Monoclinic Ir3Si4 from first principles

Ir3Si4 was modelled from Ni3Si4 (C2/m) by replacing Ni by Ir.

r2SCAN: meta-GGA DFT (VASP), gave the structure
SevenNet-l3i5: machine-learned potential, relaxed for itself

Computing times, on virtual CPUs of a shared Intel Xeon server
Method | k-points | One run
r2SCAN (VASP) | 11×11×8 | not given
r2SCAN (GPAW) | 11×11×8 | 14 min on 8 CPUs
SevenNet-l3i5 | n/a | under 1 s on 1 CPU
One run is the wall time to compute the 7-atom cell from scratch, at fixed geometry with those k-points, plus any analysis of its bands, orbitals and charges, which differs between methods.

The cell's proportions changed by 23% as it relaxed. A machine-learned potential finds that this structure, once disturbed, distorts and gains at least 28 meV per atom. The density of states is a broadened average over interpolated bands, and can be 20% or more from the value at the Fermi level itself.

The crystal is monoclinic (C2/m). Its primitive cell in POSCAR format:
Ir3Si4
1.0
5.5992 1.9119 -1.8416
5.5992 1.9119 1.8416
1.4161 -4.7446 0
Si Ir
4 3
Direct
0.1907 0.1907 0.8267
0.8093 0.8093 0.1733
0.4493 0.4493 0.698
0.5507 0.5507 0.302
0 0 0
0.1912 0.1912 0.3285
0.8088 0.8088 0.6715

Property | r2SCAN | SevenNet-l3i5
Formation energy (eV/atom) | −0.504 | −0.565
Volume per atom (Å³) | 15.40 | 15.54
Bulk modulus (GPa) | n/a | 183
Density of states at E_F (states/eV per atom) | 0.36 | n/a

It has no band gap in r2SCAN.

At 0 K, SevenNet-l3i5 finds it unstable, with imaginary vibration in a supercell of 56 atoms (down to 40i cm⁻¹).